Relaxed structures: Ge6Si3C

Biaxial strain was applied to Ge6Si3C in the (0001) plane. Positive strain is tensile. Indices refer to the conventional cell of the ordered crystal (R3m). The atoms and the rest of the lattice relaxed, so that the only stress is the imposed one.

Ge6Si3C (R3m), -1.2% biaxial strain in the (0001) plane, relaxed in r2SCAN (VASP):
{"group": "R3m", "cell": {"a": 3.781, "c": 47.085}, "sites": [["C", "3a", 0, 0, 0.9993], ["Ge", "3a", 0, 0, 0.1499], ["Ge", "3a", 0, 0, 0.3451], ["Ge", "3a", 0, 0, 0.5521], ["Ge", "3a", 0, 0, 0.6038], ["Ge", "3a", 0, 0, 0.7475], ["Ge", "3a", 0, 0, 0.9571], ["Si", "3a", 0, 0, 0.2007], ["Si", "3a", 0, 0, 0.3962], ["Si", "3a", 0, 0, 0.7984]]}

Ge6Si3C (R3m), -1.2% biaxial strain in the (0001) plane, relaxed in PBEsol (Quantum ESPRESSO):
{"group": "R3m", "cell": {"a": 3.772, "c": 47.107}, "sites": [["C", "3a", 0, 0, 0.9996], ["Ge", "3a", 0, 0, 0.1499], ["Ge", "3a", 0, 0, 0.3449], ["Ge", "3a", 0, 0, 0.5522], ["Ge", "3a", 0, 0, 0.6038], ["Ge", "3a", 0, 0, 0.7475], ["Ge", "3a", 0, 0, 0.9575], ["Si", "3a", 0, 0, 0.2006], ["Si", "3a", 0, 0, 0.3959], ["Si", "3a", 0, 0, 0.7982]]}

Ge6Si3C (R3m), +1.2% biaxial strain in the (0001) plane, relaxed in r2SCAN (VASP):
{"group": "R3m", "cell": {"a": 3.872, "c": 46.679}, "sites": [["C", "3a", 0, 0, 0.9993], ["Ge", "3a", 0, 0, 0.1496], ["Ge", "3a", 0, 0, 0.345], ["Ge", "3a", 0, 0, 0.5518], ["Ge", "3a", 0, 0, 0.6041], ["Ge", "3a", 0, 0, 0.7473], ["Ge", "3a", 0, 0, 0.9567], ["Si", "3a", 0, 0, 0.201], ["Si", "3a", 0, 0, 0.3966], ["Si", "3a", 0, 0, 0.7987]]}

Ge6Si3C (R3m), +1.2% biaxial strain in the (0001) plane, relaxed in PBEsol (Quantum ESPRESSO):
{"group": "R3m", "cell": {"a": 3.863, "c": 46.658}, "sites": [["C", "3a", 0, 0, 0.0004], ["Ge", "3a", 0, 0, 0.0429], ["Ge", "3a", 0, 0, 0.2528], ["Ge", "3a", 0, 0, 0.3959], ["Ge", "3a", 0, 0, 0.4482], ["Ge", "3a", 0, 0, 0.6552], ["Ge", "3a", 0, 0, 0.8505], ["Si", "3a", 0, 0, 0.2014], ["Si", "3a", 0, 0, 0.6036], ["Si", "3a", 0, 0, 0.7991]]}

Ge6Si3C (R3m), +2.4% biaxial strain in the (0001) plane, relaxed in r2SCAN (VASP):
{"group": "R3m", "cell": {"a": 3.918, "c": 46.496}, "sites": [["C", "3a", 0, 0, 0.0007], ["Ge", "3a", 0, 0, 0.0434], ["Ge", "3a", 0, 0, 0.2529], ["Ge", "3a", 0, 0, 0.3958], ["Ge", "3a", 0, 0, 0.4484], ["Ge", "3a", 0, 0, 0.655], ["Ge", "3a", 0, 0, 0.8506], ["Si", "3a", 0, 0, 0.2012], ["Si", "3a", 0, 0, 0.6032], ["Si", "3a", 0, 0, 0.7989]]}

Ge6Si3C (R3m), +2.4% biaxial strain in the (0001) plane, relaxed in PBEsol (Quantum ESPRESSO):
{"group": "R3m", "cell": {"a": 3.909, "c": 46.45}, "sites": [["C", "3a", 0, 0, 0.0004], ["Ge", "3a", 0, 0, 0.043], ["Ge", "3a", 0, 0, 0.253], ["Ge", "3a", 0, 0, 0.3958], ["Ge", "3a", 0, 0, 0.4483], ["Ge", "3a", 0, 0, 0.6552], ["Ge", "3a", 0, 0, 0.8507], ["Si", "3a", 0, 0, 0.2013], ["Si", "3a", 0, 0, 0.6034], ["Si", "3a", 0, 0, 0.799]]}

Ge6Si3C (R3m), +2.4% biaxial strain in the (0001) plane, other dimensions held, relaxed in r2SCAN (VASP):
{"group": "R3m", "cell": {"a": 3.918, "c": 46.878}, "sites": [["C", "3a", 0, 0, 0.0008], ["Ge", "3a", 0, 0, 0.0433], ["Ge", "3a", 0, 0, 0.2528], ["Ge", "3a", 0, 0, 0.3958], ["Ge", "3a", 0, 0, 0.4483], ["Ge", "3a", 0, 0, 0.655], ["Ge", "3a", 0, 0, 0.8505], ["Si", "3a", 0, 0, 0.2012], ["Si", "3a", 0, 0, 0.6033], ["Si", "3a", 0, 0, 0.799]]}

Ge6Si3C (R3m), +2.4% biaxial strain in the (0001) plane, other dimensions held, relaxed in PBEsol (Quantum ESPRESSO):
{"group": "R3m", "cell": {"a": 3.909, "c": 46.876}, "sites": [["C", "3a", 0, 0, 0.0005], ["Ge", "3a", 0, 0, 0.0429], ["Ge", "3a", 0, 0, 0.2529], ["Ge", "3a", 0, 0, 0.3958], ["Ge", "3a", 0, 0, 0.4482], ["Ge", "3a", 0, 0, 0.6551], ["Ge", "3a", 0, 0, 0.8506], ["Si", "3a", 0, 0, 0.2014], ["Si", "3a", 0, 0, 0.6035], ["Si", "3a", 0, 0, 0.7991]]}
